Relaxed structures: MgTiO3

In MgTiO3, one Ti atom in 14 was replaced by Cu or Ru. All runs used one cell of 70 atoms, in which the atoms and the lattice relaxed.

MgTiO3 (R-3), relaxed in r2SCAN+D3(BJ)-ATM:
{"group": "R-3", "cell": {"a": 5.043, "c": 13.833}, "sites": [["Mg", "6c", 0, 0, 0.1454], ["O", "18f", 0.0179, 0.6465, 0.9199], ["Ti", "6c", 0, 0, 0.356]]}

MgTiO3 (R-3), relaxed in r2SCAN0:
{"group": "R-3", "cell": {"a": 5.021, "c": 13.787}, "sites": [["Mg", "6c", 0, 0, 0.145], ["O", "18f", 0.0178, 0.6455, 0.9203], ["Ti", "6c", 0, 0, 0.3552]]}

Cu substituting for Ti in MgTiO3 (R-3), 1 in 14, spin-polarized, relaxed in r2SCAN:
{"group": "R3", "cell": {"a": 13.358, "c": 13.868}, "sites": [["Cu", "3a", 0, 0, 0.6554], ["Mg", "3a", 0, 0, 0.1456], ["Mg", "3a", 0, 0, 0.856], ["Mg", "9b", 0.0459, 0.8072, 0.8125], ["Mg", "9b", 0.047, 0.8117, 0.5225], ["Mg", "9b", 0.1419, 0.4281, 0.8539], ["Mg", "9b", 0.1422, 0.4295, 0.144], ["O", "9b", 0.0024, 0.656, 0.5866], ["O", "9b", 0.0134, 0.3344, 0.7451], ["O", "9b", 0.0321, 0.4741, 0.9193], ["O", "9b", 0.0383, 0.129, 0.747], ["O", "9b", 0.0457, 0.1545, 0.0805], ["O", "9b", 0.0494, 0.4648, 0.2521], ["O", "9b", 0.0595, 0.4899, 0.5855], ["O", "9b", 0.0613, 0.145, 0.4126], ["O", "9b", 0.1298, 0.093, 0.2531], ["O", "9b", 0.1321, 0.7488, 0.0794], ["O", "9b", 0.1406, 0.7742, 0.414], ["O", "9b", 0.146, 0.084, 0.5888], ["O", "9b", 0.1543, 0.1089, 0.9207], ["O", "9b", 0.1561, 0.7641, 0.7469], ["Ti", "3a", 0, 0, 0.3562], ["Ti", "9b", 0.0461, 0.8085, 0.3109], ["Ti", "9b", 0.047, 0.8101, 0.0227], ["Ti", "9b", 0.1414, 0.4269, 0.6439], ["Ti", "9b", 0.1464, 0.43, 0.3536]]}

Cu substituting for Ti in MgTiO3 (R-3), 1 in 14, spin-polarized, relaxed in PBEsol:
{"group": "R3", "cell": {"a": 13.351, "c": 13.848}, "sites": [["Cu", "3a", 0, 0, 0.6555], ["Mg", "3a", 0, 0, 0.145], ["Mg", "3a", 0, 0, 0.8563], ["Mg", "9b", 0.0459, 0.8071, 0.8119], ["Mg", "9b", 0.047, 0.8117, 0.5231], ["Mg", "9b", 0.1418, 0.4281, 0.8544], ["Mg", "9b", 0.1424, 0.4297, 0.1436], ["O", "9b", 0.0023, 0.6556, 0.5868], ["O", "9b", 0.0137, 0.3344, 0.745], ["O", "9b", 0.0316, 0.4743, 0.9194], ["O", "9b", 0.0379, 0.1289, 0.747], ["O", "9b", 0.0458, 0.1549, 0.0804], ["O", "9b", 0.0491, 0.4641, 0.2522], ["O", "9b", 0.0601, 0.4903, 0.5855], ["O", "9b", 0.0616, 0.1448, 0.4124], ["O", "9b", 0.1295, 0.0931, 0.2531], ["O", "9b", 0.1316, 0.7485, 0.0793], ["O", "9b", 0.1406, 0.7749, 0.4141], ["O", "9b", 0.1464, 0.0838, 0.5889], ["O", "9b", 0.1547, 0.1092, 0.9208], ["O", "9b", 0.1565, 0.764, 0.7467], ["Ti", "3a", 0, 0, 0.3557], ["Ti", "9b", 0.0459, 0.8083, 0.3113], ["Ti", "9b", 0.0469, 0.8101, 0.0223], ["Ti", "9b", 0.1415, 0.427, 0.6441], ["Ti", "9b", 0.1462, 0.4296, 0.3535]]}

Cu substituting for Ti in MgTiO3 (R-3), 1 in 14, spin-polarized, relaxed in r2SCAN+D3(BJ)-ATM:
{"group": "R3", "cell": {"a": 13.329, "c": 13.822}, "sites": [["Cu", "3a", 0, 0, 0.3446], ["Mg", "3a", 0, 0, 0.144], ["Mg", "3a", 0, 0, 0.8545], ["Mg", "9b", 0.046, 0.2371, 0.5226], ["Mg", "9b", 0.0471, 0.2385, 0.8127], ["Mg", "9b", 0.1405, 0.7126, 0.8542], ["Mg", "9b", 0.145, 0.7137, 0.1442], ["O", "9b", 0.0012, 0.3467, 0.5881], ["O", "9b", 0.013, 0.6771, 0.7468], ["O", "9b", 0.0331, 0.5593, 0.9192], ["O", "9b", 0.037, 0.9071, 0.7471], ["O", "9b", 0.0453, 0.8912, 0.0794], ["O", "9b", 0.0501, 0.5845, 0.2538], ["O", "9b", 0.0585, 0.5691, 0.5864], ["O", "9b", 0.0619, 0.916, 0.4114], ["O", "9b", 0.129, 0.0385, 0.2528], ["O", "9b", 0.1316, 0.3829, 0.0813], ["O", "9b", 0.1406, 0.3654, 0.4142], ["O", "9b", 0.1452, 0.0613, 0.5873], ["O", "9b", 0.1543, 0.0455, 0.9195], ["O", "9b", 0.1565, 0.3927, 0.7479], ["Ti", "3a", 0, 0, 0.6438], ["Ti", "9b", 0.0479, 0.2397, 0.0228], ["Ti", "9b", 0.0496, 0.2366, 0.313], ["Ti", "9b", 0.1418, 0.7129, 0.3557], ["Ti", "9b", 0.1434, 0.7137, 0.644]]}

Cu substituting for Ti in MgTiO3 (R-3), 1 in 14, spin-polarized, relaxed in r2SCAN0 (doubtful: the run may have ended in a false, metastable or unconverged electronic or spin state):
{"group": "R3", "cell": {"a": 13.269, "c": 13.782}, "sites": [["Cu", "3a", 0, 0, 0.3438], ["Mg", "3a", 0, 0, 0.1439], ["Mg", "3a", 0, 0, 0.8549], ["Mg", "9b", 0.0462, 0.2373, 0.5229], ["Mg", "9b", 0.0473, 0.2385, 0.8123], ["Mg", "9b", 0.1407, 0.7127, 0.8546], ["Mg", "9b", 0.145, 0.7141, 0.1442], ["O", "9b", 0.001, 0.3469, 0.5883], ["O", "9b", 0.0132, 0.6775, 0.7463], ["O", "9b", 0.0333, 0.559, 0.92], ["O", "9b", 0.0363, 0.9068, 0.7466], ["O", "9b", 0.0456, 0.891, 0.0791], ["O", "9b", 0.05, 0.585, 0.2541], ["O", "9b", 0.059, 0.5694, 0.5868], ["O", "9b", 0.0617, 0.9163, 0.4113], ["O", "9b", 0.1287, 0.0383, 0.2534], ["O", "9b", 0.1312, 0.3829, 0.0805], ["O", "9b", 0.1406, 0.3652, 0.4139], ["O", "9b", 0.1451, 0.0613, 0.5878], ["O", "9b", 0.1547, 0.0457, 0.92], ["O", "9b", 0.1567, 0.3929, 0.7471], ["Ti", "3a", 0, 0, 0.6447], ["Ti", "9b", 0.0477, 0.2393, 0.0219], ["Ti", "9b", 0.0485, 0.236, 0.3134], ["Ti", "9b", 0.142, 0.7134, 0.3551], ["Ti", "9b", 0.1431, 0.7137, 0.6448]]}

Ru substituting for Ti in MgTiO3 (R-3), 1 in 14, spin-polarized, relaxed in r2SCAN:
{"group": "R3", "cell": {"a": 13.384, "c": 13.882}, "sites": [["Mg", "3a", 0, 0, 0.143], ["Mg", "3a", 0, 0, 0.8543], ["Mg", "9b", 0.0473, 0.2383, 0.8126], ["Mg", "9b", 0.0475, 0.2375, 0.5221], ["Mg", "9b", 0.1405, 0.7137, 0.8538], ["Mg", "9b", 0.1438, 0.7141, 0.1451], ["O", "9b", 0.0023, 0.3463, 0.588], ["O", "9b", 0.0132, 0.6778, 0.7468], ["O", "9b", 0.0335, 0.5595, 0.9195], ["O", "9b", 0.0367, 0.9071, 0.7467], ["O", "9b", 0.0457, 0.8912, 0.0799], ["O", "9b", 0.0493, 0.5848, 0.2539], ["O", "9b", 0.0593, 0.5692, 0.5867], ["O", "9b", 0.0631, 0.9143, 0.4132], ["O", "9b", 0.1311, 0.3827, 0.0809], ["O", "9b", 0.1332, 0.0398, 0.253], ["O", "9b", 0.1412, 0.368, 0.4132], ["O", "9b", 0.1448, 0.0615, 0.5867], ["O", "9b", 0.1541, 0.0457, 0.9199], ["O", "9b", 0.1565, 0.3925, 0.7472], ["Ru", "3a", 0, 0, 0.3451], ["Ti", "3a", 0, 0, 0.6432], ["Ti", "9b", 0.0475, 0.2391, 0.023], ["Ti", "9b", 0.0499, 0.2396, 0.3125], ["Ti", "9b", 0.1423, 0.7129, 0.356], ["Ti", "9b", 0.1434, 0.7138, 0.6441]]}

Ru substituting for Ti in MgTiO3 (R-3), 1 in 14, spin-polarized, relaxed in PBEsol:
{"group": "R3", "cell": {"a": 13.368, "c": 13.87}, "sites": [["Mg", "3a", 0, 0, 0.1422], ["Mg", "3a", 0, 0, 0.8549], ["Mg", "9b", 0.0473, 0.2383, 0.8121], ["Mg", "9b", 0.0474, 0.2376, 0.5228], ["Mg", "9b", 0.1401, 0.7135, 0.8539], ["Mg", "9b", 0.1439, 0.7141, 0.1448], ["O", "9b", 0.0018, 0.3465, 0.5882], ["O", "9b", 0.0133, 0.678, 0.7466], ["O", "9b", 0.0334, 0.5591, 0.9197], ["O", "9b", 0.0362, 0.9069, 0.7467], ["O", "9b", 0.0459, 0.8909, 0.0796], ["O", "9b", 0.0493, 0.5853, 0.254], ["O", "9b", 0.0597, 0.5693, 0.5866], ["O", "9b", 0.0631, 0.9152, 0.4134], ["O", "9b", 0.131, 0.3828, 0.0808], ["O", "9b", 0.1328, 0.04, 0.2528], ["O", "9b", 0.1411, 0.3673, 0.4133], ["O", "9b", 0.1448, 0.0618, 0.5871], ["O", "9b", 0.1547, 0.0458, 0.92], ["O", "9b", 0.1568, 0.393, 0.747], ["Ru", "3a", 0, 0, 0.3444], ["Ti", "3a", 0, 0, 0.6438], ["Ti", "9b", 0.0475, 0.2393, 0.0225], ["Ti", "9b", 0.0496, 0.2386, 0.3128], ["Ti", "9b", 0.1424, 0.7132, 0.3558], ["Ti", "9b", 0.1433, 0.7137, 0.6443]]}

Ru substituting for Ti in MgTiO3 (R-3), 1 in 14, spin-polarized, relaxed in r2SCAN+D3(BJ)-ATM:
{"group": "R3", "cell": {"a": 13.356, "c": 13.837}, "sites": [["Mg", "3a", 0, 0, 0.1457], ["Mg", "3a", 0, 0, 0.8569], ["Mg", "9b", 0.047, 0.8071, 0.8129], ["Mg", "9b", 0.0475, 0.8104, 0.5215], ["Mg", "9b", 0.1424, 0.4284, 0.8541], ["Mg", "9b", 0.1433, 0.4291, 0.1445], ["O", "9b", 0.0022, 0.6557, 0.5864], ["O", "9b", 0.013, 0.3358, 0.7455], ["O", "9b", 0.0347, 0.4744, 0.92], ["O", "9b", 0.04, 0.1333, 0.7472], ["O", "9b", 0.0455, 0.154, 0.0801], ["O", "9b", 0.0495, 0.4646, 0.2524], ["O", "9b", 0.059, 0.4898, 0.5861], ["O", "9b", 0.0614, 0.145, 0.4134], ["O", "9b", 0.1296, 0.0928, 0.2532], ["O", "9b", 0.1313, 0.7485, 0.0795], ["O", "9b", 0.1405, 0.7736, 0.4139], ["O", "9b", 0.1489, 0.0859, 0.5866], ["O", "9b", 0.1544, 0.1088, 0.92], ["O", "9b", 0.1567, 0.7643, 0.7468], ["Ru", "3a", 0, 0, 0.6548], ["Ti", "3a", 0, 0, 0.3568], ["Ti", "9b", 0.0463, 0.809, 0.3106], ["Ti", "9b", 0.0471, 0.81, 0.0226], ["Ti", "9b", 0.1418, 0.4276, 0.6437], ["Ti", "9b", 0.1436, 0.4272, 0.3542]]}

Ru substituting for Ti in MgTiO3 (R-3), 1 in 14, spin-polarized, relaxed in HSE06:
{"group": "R3", "cell": {"a": 13.355, "c": 13.872}, "sites": [["Mg", "3a", 0, 0, 0.1451], ["Mg", "3a", 0, 0, 0.8577], ["Mg", "9b", 0.0471, 0.8073, 0.8122], ["Mg", "9b", 0.0474, 0.8105, 0.5223], ["Mg", "9b", 0.1424, 0.4284, 0.8546], ["Mg", "9b", 0.1435, 0.4293, 0.1441], ["O", "9b", 0.0018, 0.655, 0.587], ["O", "9b", 0.0132, 0.3354, 0.7449], ["O", "9b", 0.0346, 0.4749, 0.9207], ["O", "9b", 0.039, 0.1327, 0.7464], ["O", "9b", 0.046, 0.1547, 0.0796], ["O", "9b", 0.0489, 0.4637, 0.2529], ["O", "9b", 0.0597, 0.4901, 0.5867], ["O", "9b", 0.0617, 0.1445, 0.4128], ["O", "9b", 0.1294, 0.0932, 0.2538], ["O", "9b", 0.1307, 0.7483, 0.0789], ["O", "9b", 0.141, 0.7743, 0.4132], ["O", "9b", 0.1485, 0.0851, 0.5873], ["O", "9b", 0.1549, 0.109, 0.9206], ["O", "9b", 0.157, 0.7639, 0.7462], ["Ru", "3a", 0, 0, 0.6556], ["Ti", "3a", 0, 0, 0.3561], ["Ti", "9b", 0.0461, 0.8089, 0.3114], ["Ti", "9b", 0.0471, 0.81, 0.0219], ["Ti", "9b", 0.1418, 0.4277, 0.6444], ["Ti", "9b", 0.1435, 0.4267, 0.3533]]}

Ru substituting for Ti in MgTiO3 (R-3), 1 in 14, spin-polarized, relaxed in r2SCAN0:
{"group": "R3", "cell": {"a": 13.3, "c": 13.787}, "sites": [["Mg", "3a", 0, 0, 0.1453], ["Mg", "3a", 0, 0, 0.8572], ["Mg", "9b", 0.0471, 0.8074, 0.8122], ["Mg", "9b", 0.0475, 0.8105, 0.5222], ["Mg", "9b", 0.1424, 0.4284, 0.8545], ["Mg", "9b", 0.1435, 0.4293, 0.1444], ["O", "9b", 0.0021, 0.6552, 0.5868], ["O", "9b", 0.0132, 0.3358, 0.7452], ["O", "9b", 0.0347, 0.4746, 0.9205], ["O", "9b", 0.0391, 0.1328, 0.7465], ["O", "9b", 0.0457, 0.1543, 0.0796], ["O", "9b", 0.0492, 0.464, 0.2529], ["O", "9b", 0.0595, 0.4901, 0.5865], ["O", "9b", 0.0617, 0.1448, 0.413], ["O", "9b", 0.1294, 0.0929, 0.2537], ["O", "9b", 0.1309, 0.7483, 0.0791], ["O", "9b", 0.1407, 0.7741, 0.4134], ["O", "9b", 0.1489, 0.0856, 0.5873], ["O", "9b", 0.1547, 0.109, 0.9203], ["O", "9b", 0.157, 0.7641, 0.7462], ["Ru", "3a", 0, 0, 0.6551], ["Ti", "3a", 0, 0, 0.3561], ["Ti", "9b", 0.0461, 0.8089, 0.3115], ["Ti", "9b", 0.0472, 0.81, 0.0218], ["Ti", "9b", 0.142, 0.4278, 0.6445], ["Ti", "9b", 0.1431, 0.4265, 0.3534]]}
